Relaxed structures: Ru2CoPtSi8

In Ru2CoPtSi8, a fraction x of the Ru atoms was replaced by Mo. Every composition used one cell of 12 atoms with 2 of these sites, and the atoms and the lattice relaxed.

Ru2CoPtSi8 (P2/m), relaxed in LDA (Quantum ESPRESSO):
{"group": "P2/m", "cell": {"a": 6.898, "b": 3.819, "c": 6.933, "beta": 110.95}, "sites": [["Co", "1f", 0, 0.5, 0.5], ["Pt", "1g", 0.5, 0, 0.5], ["Ru", "1a", 0, 0, 0], ["Ru", "1e", 0.5, 0.5, 0], ["Si", "2m", 0.1092, 0, 0.3784], ["Si", "2m", 0.3698, 0, 0.1207], ["Si", "2n", 0.1206, 0.5, 0.8562], ["Si", "2n", 0.3519, 0.5, 0.628]]}

Ru2CoPtSi8 (P2/m), relaxed in PBE (VASP):
{"group": "P2/m", "cell": {"a": 7.001, "b": 3.878, "c": 7.047, "beta": 110.96}, "sites": [["Co", "1e", 0.5, 0.5, 0], ["Pt", "1g", 0.5, 0, 0.5], ["Ru", "1a", 0, 0, 0], ["Ru", "1f", 0, 0.5, 0.5], ["Si", "2m", 0.1177, 0, 0.3673], ["Si", "2m", 0.3796, 0, 0.1105], ["Si", "2n", 0.1416, 0.5, 0.8767], ["Si", "2n", 0.3737, 0.5, 0.6499]]}

MoRuCoPtSi8 (P2/m), unstable to distortion according to a learned potential, relaxed in PBE (VASP):
{"group": "P2/m", "cell": {"a": 7.445, "b": 3.631, "c": 7.532, "beta": 117.39}, "sites": [["Co", "1f", 0, 0.5, 0.5], ["Mo", "1a", 0, 0, 0], ["Pt", "1g", 0.5, 0, 0.5], ["Ru", "1e", 0.5, 0.5, 0], ["Si", "2m", 0.1088, 0, 0.3813], ["Si", "2m", 0.3727, 0, 0.1258], ["Si", "2n", 0.1287, 0.5, 0.8471], ["Si", "2n", 0.3513, 0.5, 0.6333]]}

Mo2CoPtSi8 (P2/m), unstable to distortion according to a learned potential, relaxed in PBE (VASP):
{"group": "P2/m", "cell": {"a": 6.54, "b": 3.738, "c": 7.801, "beta": 106.73}, "sites": [["Co", "1f", 0, 0.5, 0.5], ["Mo", "1a", 0, 0, 0], ["Mo", "1e", 0.5, 0.5, 0], ["Pt", "1g", 0.5, 0, 0.5], ["Si", "2m", 0.1078, 0, 0.3669], ["Si", "2m", 0.3884, 0, 0.1736], ["Si", "2n", 0.0984, 0.5, 0.8119], ["Si", "2n", 0.3668, 0.5, 0.6475]]}
